Relaxed structures: Al3BN2P2

One point defect at a time was put into Al3BN2P2: N vacancy (next to 1 B); O interstitial; H interstitial. The perfect cell has 32 atoms. Its lattice was held, and the atoms relaxed.

Al3BN2P2 (P3m1), relaxed in r2SCAN+rVV10:
{"group": "P3m1", "cell": {"a": 3.293, "c": 11.13}, "sites": [["Al", "1a", 0, 0, 0.2761], ["Al", "1c", "2/3", "1/3", 0.4939], ["Al", "1c", "2/3", "1/3", 0.9645], ["B", "1a", 0, 0, 0.7758], ["N", "1a", 0, 0, 0.4467], ["N", "1a", 0, 0, 0.9186], ["P", "1c", "2/3", "1/3", 0.1758], ["P", "1c", "2/3", "1/3", 0.7086]]}

A neutral N vacancy (next to 1 B) in Al3BN2P2 (P3m1), 32-atom cell, relaxed in r2SCAN:
{"group": "P3m1", "cell": {"a": 6.598, "c": 11.139}, "sites": [["Al", "1a", 0, 0, 0.2752], ["Al", "1b", "1/3", "2/3", 0.492], ["Al", "1b", "1/3", "2/3", 0.9695], ["Al", "3d", 0.3344, 0.1672, 0.495], ["Al", "3d", 0.3388, 0.1694, 0.96], ["Al", "3d", 0.5041, 0.0082, 0.2758], ["B", "1a", 0, 0, 0.7825], ["B", "3d", 0.0026, 0.5013, 0.7765], ["N", "1a", 0, 0, 0.4461], ["N", "3d", 0.0029, 0.5015, 0.9179], ["N", "3d", 0.5002, 0.0004, 0.4473], ["P", "1b", "1/3", "2/3", 0.1819], ["P", "1b", "1/3", "2/3", 0.7079], ["P", "3d", 0.3309, 0.1654, 0.1708], ["P", "3d", 0.331, 0.1655, 0.7125]]}

A neutral N vacancy (next to 1 B) in Al3BN2P2 (P3m1), 32-atom cell, relaxed in PBEsol:
{"group": "P3m1", "cell": {"a": 6.573, "c": 11.171}, "sites": [["Al", "1a", 0, 0, 0.2769], ["Al", "1b", "1/3", "2/3", 0.4932], ["Al", "1b", "1/3", "2/3", 0.9699], ["Al", "3d", 0.332, 0.166, 0.9551], ["Al", "3d", 0.3349, 0.1675, 0.4966], ["Al", "3d", 0.5079, 0.0158, 0.2785], ["B", "1a", 0, 0, 0.7863], ["B", "3d", 0.0033, 0.5017, 0.7764], ["N", "1a", 0, 0, 0.4471], ["N", "3d", 0.0001, 0.5001, 0.4493], ["N", "3d", 0.0039, 0.502, 0.917], ["P", "1b", "1/3", "2/3", 0.1843], ["P", "1b", "1/3", "2/3", 0.708], ["P", "3d", 0.329, 0.1645, 0.1664], ["P", "3d", 0.3307, 0.1654, 0.713]]}

A neutral N vacancy (next to 1 B) in Al3BN2P2 (P3m1), 32-atom cell, relaxed in r2SCAN+rVV10:
{"group": "P3m1", "cell": {"a": 6.586, "c": 11.13}, "sites": [["Al", "1a", 0, 0, 0.2754], ["Al", "1b", "1/3", "2/3", 0.4921], ["Al", "1b", "1/3", "2/3", 0.9697], ["Al", "3d", 0.3344, 0.1672, 0.4953], ["Al", "3d", 0.3378, 0.1689, 0.9593], ["Al", "3d", 0.5046, 0.0092, 0.2761], ["B", "1a", 0, 0, 0.7837], ["B", "3d", 0.0027, 0.5014, 0.7763], ["N", "1a", 0, 0, 0.4463], ["N", "3d", 0.0032, 0.5016, 0.9179], ["N", "3d", 0.5002, 0.0005, 0.4475], ["P", "1b", "1/3", "2/3", 0.1823], ["P", "1b", "1/3", "2/3", 0.7077], ["P", "3d", 0.3307, 0.1653, 0.1701], ["P", "3d", 0.3309, 0.1655, 0.7125]]}

A neutral O interstitial in Al3BN2P2 (P3m1), 32-atom cell, relaxed in r2SCAN:
{"group": "P3m1", "cell": {"a": 6.598, "c": 11.139}, "sites": [["Al", "1b", "1/3", "2/3", 0.2872], ["Al", "1c", "2/3", "1/3", 0.5061], ["Al", "1c", "2/3", "1/3", 0.9749], ["Al", "3d", 0.1622, 0.3244, 0.5004], ["Al", "3d", 0.1681, 0.3363, 0.9579], ["Al", "3d", 0.3012, 0.1506, 0.2892], ["B", "1b", "1/3", "2/3", 0.7747], ["B", "3d", 0.3369, 0.1685, 0.7816], ["N", "1b", "1/3", "2/3", 0.4534], ["N", "1b", "1/3", "2/3", 0.915], ["N", "3d", 0.3351, 0.1676, 0.9238], ["N", "3d", 0.3499, 0.1749, 0.4607], ["O", "1a", 0, 0, 0.3378], ["P", "1c", "2/3", "1/3", 0.192], ["P", "1c", "2/3", "1/3", 0.7169], ["P", "3d", 0.1658, 0.3316, 0.7128], ["P", "3d", 0.1764, 0.3528, 0.1657]]}

A neutral O interstitial in Al3BN2P2 (P3m1), 32-atom cell, relaxed in PBEsol:
{"group": "P3m1", "cell": {"a": 6.573, "c": 11.171}, "sites": [["Al", "1b", "1/3", "2/3", 0.2882], ["Al", "1c", "2/3", "1/3", 0.5078], ["Al", "1c", "2/3", "1/3", 0.9745], ["Al", "3d", 0.1618, 0.3237, 0.5003], ["Al", "3d", 0.1682, 0.3364, 0.9576], ["Al", "3d", 0.3036, 0.1518, 0.2896], ["B", "1b", "1/3", "2/3", 0.7739], ["B", "3d", 0.3364, 0.1682, 0.7814], ["N", "1b", "1/3", "2/3", 0.4545], ["N", "1b", "1/3", "2/3", 0.9139], ["N", "3d", 0.3351, 0.1676, 0.9231], ["N", "3d", 0.3504, 0.1752, 0.4614], ["O", "1a", 0, 0, 0.3392], ["P", "1c", "2/3", "1/3", 0.1911], ["P", "1c", "2/3", "1/3", 0.7177], ["P", "3d", 0.1656, 0.3312, 0.7128], ["P", "3d", 0.1761, 0.3522, 0.165]]}

A neutral O interstitial in Al3BN2P2 (P3m1), 32-atom cell, relaxed in r2SCAN+rVV10:
{"group": "P3m1", "cell": {"a": 6.586, "c": 11.13}, "sites": [["Al", "1b", "1/3", "2/3", 0.2873], ["Al", "1c", "2/3", "1/3", 0.5063], ["Al", "1c", "2/3", "1/3", 0.9751], ["Al", "3d", 0.1622, 0.3243, 0.5004], ["Al", "3d", 0.1681, 0.3363, 0.9579], ["Al", "3d", 0.3015, 0.1508, 0.2893], ["B", "1b", "1/3", "2/3", 0.7745], ["B", "3d", 0.3369, 0.1684, 0.7816], ["N", "1b", "1/3", "2/3", 0.4536], ["N", "1b", "1/3", "2/3", 0.915], ["N", "3d", 0.3352, 0.1676, 0.9239], ["N", "3d", 0.35, 0.175, 0.4608], ["O", "1a", 0, 0, 0.338], ["P", "1c", "2/3", "1/3", 0.1919], ["P", "1c", "2/3", "1/3", 0.7169], ["P", "3d", 0.1658, 0.3315, 0.7127], ["P", "3d", 0.1764, 0.3528, 0.1655]]}

A neutral H interstitial in Al3BN2P2 (P3m1), 32-atom cell, relaxed in r2SCAN:
{"group": "P3m1", "cell": {"a": 6.598, "c": 11.139}, "sites": [["Al", "1b", "1/3", "2/3", 0.2885], ["Al", "1c", "2/3", "1/3", 0.4928], ["Al", "1c", "2/3", "1/3", 0.9577], ["Al", "3d", 0.1554, 0.3107, 0.5009], ["Al", "3d", 0.1668, 0.3337, 0.9618], ["Al", "3d", 0.3378, 0.1689, 0.2776], ["B", "1b", "1/3", "2/3", 0.7813], ["B", "3d", 0.3321, 0.166, 0.7768], ["H", "1a", 0, 0, 0.5618], ["N", "1b", "1/3", "2/3", 0.4537], ["N", "1b", "1/3", "2/3", 0.9243], ["N", "3d", 0.3327, 0.1664, 0.9201], ["N", "3d", 0.3458, 0.1729, 0.4429], ["P", "1c", "2/3", "1/3", 0.1682], ["P", "1c", "2/3", "1/3", 0.7096], ["P", "3d", 0.1686, 0.3373, 0.7126], ["P", "3d", 0.1688, 0.3377, 0.1753]]}

A neutral H interstitial in Al3BN2P2 (P3m1), 32-atom cell, relaxed in PBEsol:
{"group": "P3m1", "cell": {"a": 6.573, "c": 11.171}, "sites": [["Al", "1b", "1/3", "2/3", 0.2889], ["Al", "1c", "2/3", "1/3", 0.4935], ["Al", "1c", "2/3", "1/3", 0.957], ["Al", "3d", 0.1563, 0.3127, 0.5012], ["Al", "3d", 0.1668, 0.3335, 0.9615], ["Al", "3d", 0.3378, 0.1689, 0.2781], ["B", "1b", "1/3", "2/3", 0.7815], ["B", "3d", 0.332, 0.166, 0.7762], ["H", "1a", 0, 0, 0.567], ["N", "1b", "1/3", "2/3", 0.4545], ["N", "1b", "1/3", "2/3", 0.9238], ["N", "3d", 0.3326, 0.1663, 0.9188], ["N", "3d", 0.3448, 0.1724, 0.4437], ["P", "1c", "2/3", "1/3", 0.167], ["P", "1c", "2/3", "1/3", 0.7097], ["P", "3d", 0.1687, 0.3374, 0.7126], ["P", "3d", 0.169, 0.338, 0.1744]]}

A neutral H interstitial in Al3BN2P2 (P3m1), 32-atom cell, relaxed in r2SCAN+rVV10:
{"group": "P3m1", "cell": {"a": 6.586, "c": 11.13}, "sites": [["Al", "1b", "1/3", "2/3", 0.2885], ["Al", "1c", "2/3", "1/3", 0.493], ["Al", "1c", "2/3", "1/3", 0.9576], ["Al", "3d", 0.1556, 0.3111, 0.5009], ["Al", "3d", 0.1668, 0.3336, 0.9619], ["Al", "3d", 0.3378, 0.1689, 0.2776], ["B", "1b", "1/3", "2/3", 0.7814], ["B", "3d", 0.332, 0.166, 0.7766], ["H", "1a", 0, 0, 0.5626], ["N", "1b", "1/3", "2/3", 0.4538], ["N", "1b", "1/3", "2/3", 0.9245], ["N", "3d", 0.3327, 0.1663, 0.9201], ["N", "3d", 0.3457, 0.1729, 0.443], ["P", "1c", "2/3", "1/3", 0.1679], ["P", "1c", "2/3", "1/3", 0.7095], ["P", "3d", 0.1687, 0.3374, 0.7124], ["P", "3d", 0.1688, 0.3377, 0.1752]]}
